Monoclinic HfZrTi2Te8 from first principles

This crystal was modelled from HfZrTi2Se8 (P2/m; itself made from ZrTiS4 by substitution) by replacing Se by Te.

How was it computed?
The geometry is from r2SCAN+D3(BJ) (VASP, 450 eV cutoff) under symmetry constraints. Single-point runs followed with PW91 (GPAW) and all-electron LDA (FLEUR). Values from PBE+D3(BJ) (VASP) follow a separate relaxation.

Computing times, on virtual CPUs of a shared server
Method | k-points | One run
r2SCAN+D3(BJ) (VASP) | 4×8×2 | not given
r2SCAN+D3(BJ) (GPAW) | 4×8×2 | 5 min on 8 CPUs
PBE+D3(BJ) (VASP) | 4×8×2 | not given
SCAN (VASP) | 4×8×2 | not given
One run is the wall time to compute the 12-atom cell from scratch, at fixed geometry with those k-points, plus any analysis of its bands, orbitals and charges, which differs between methods.

The density of states is a broadened average over interpolated bands, and can be 20% or more from the value at the Fermi level itself. The orbitals' densities at the program's own Fermi level add up to more than the r2SCAN+D3(BJ) density of states. Two such values in three are over 10% too low, and some by half.

Where are the atoms?
The crystal is monoclinic (P2/m). Its primitive cell in fractional coordinates:
a, b, c = 6.708, 3.881, 13.222 Å; α, β, γ = 90°, 90.04°, 90°
Ti 0 0 0
Ti 0.5 0.5 0
Te 0.1665 0.5 0.875
Te 0.1638 0.5 0.3645
Te 0.3309 0 0.6366
Te 0.3335 0 0.1251
Te 0.6665 0 0.8749
Te 0.6691 0 0.3634
Te 0.8362 0.5 0.6355
Te 0.8335 0.5 0.125
Zr 0.5 0.5 0.5
Hf 0 0 0.5

What does the calculation predict?
Formation energy (eV/atom): r2SCAN+D3(BJ) gives −0.918, PBE+D3(BJ) gives −0.768
Volume per atom (Å³): r2SCAN+D3(BJ) gives 28.69, PBE+D3(BJ) gives 26.70
Density of states within 0.4 eV of E_F (states/eV per atom): r2SCAN+D3(BJ) gives 0.31, PBE+D3(BJ) gives 0.40, PW91 gives 0.39, LDA gives 0.40

It has no band gap in r2SCAN+D3(BJ), and the states at the Fermi level are mainly Ti d and Te p.